Relaxed structures: SnSi4C5

In SnSi4C5, one Si atom in 16 (site 4 of 4) was replaced by Al or Ge. All runs used one cell of 40 atoms, in which the atoms and the lattice relaxed.

Al substituting for Si (site 4 of 4) in SnSi4C5 (R3m), 1 in 16, relaxed in PBE:
{"group": "R3m", "cell": {"a": 6.385, "c": 39.605}, "sites": [["Al", "3a", 0, 0, 0.0451], ["C", "3a", 0, 0, 0.1405], ["C", "3a", 0, 0, 0.3938], ["C", "3a", 0, 0, 0.6], ["C", "3a", 0, 0, 0.8699], ["C", "3a", 0, 0, 0.9949], ["C", "9b", 0.0111, 0.5055, 0.3944], ["C", "9b", 0.1667, 0.3334, 0.4742], ["C", "9b", 0.1667, 0.3334, 0.3308], ["C", "9b", 0.1667, 0.3335, 0.203], ["C", "9b", 0.1676, 0.3353, 0.9331], ["Si", "3a", 0, 0, 0.1877], ["Si", "3a", 0, 0, 0.6485], ["Si", "3a", 0, 0, 0.9184], ["Si", "9b", 0.0008, 0.5004, 0.918], ["Si", "9b", 0.0021, 0.5011, 0.6482], ["Si", "9b", 0.1667, 0.3334, 0.5212], ["Si", "9b", 0.1688, 0.3376, 0.3791], ["Sn", "3a", 0, 0, 0.4492], ["Sn", "9b", 0.0015, 0.5008, 0.4488]]}

Ge substituting for Si (site 4 of 4) in SnSi4C5 (R3m), 1 in 16, relaxed in PBE:
{"group": "R3m", "cell": {"a": 6.404, "c": 39.508}, "sites": [["C", "3a", 0, 0, 0.1061], ["C", "3a", 0, 0, 0.3598], ["C", "3a", 0, 0, 0.5044], ["C", "3a", 0, 0, 0.6304], ["C", "3a", 0, 0, 0.9001], ["C", "9b", 0, 0.5, 0.5026], ["C", "9b", 0.0009, 0.5004, 0.9003], ["C", "9b", 0.1667, 0.3333, 0.9638], ["C", "9b", 0.167, 0.334, 0.6928], ["C", "9b", 0.1718, 0.3437, 0.4388], ["Ge", "3a", 0, 0, 0.4544], ["Si", "3a", 0, 0, 0.3128], ["Si", "3a", 0, 0, 0.5824], ["Si", "3a", 0, 0, 0.8518], ["Si", "9b", 0.0008, 0.5004, 0.4543], ["Si", "9b", 0.0009, 0.5005, 0.8521], ["Si", "9b", 0.1668, 0.3335, 0.9158], ["Si", "9b", 0.1668, 0.3336, 0.646], ["Sn", "3a", 0, 0, 0.0498], ["Sn", "9b", 0.1673, 0.3346, 0.3829]]}
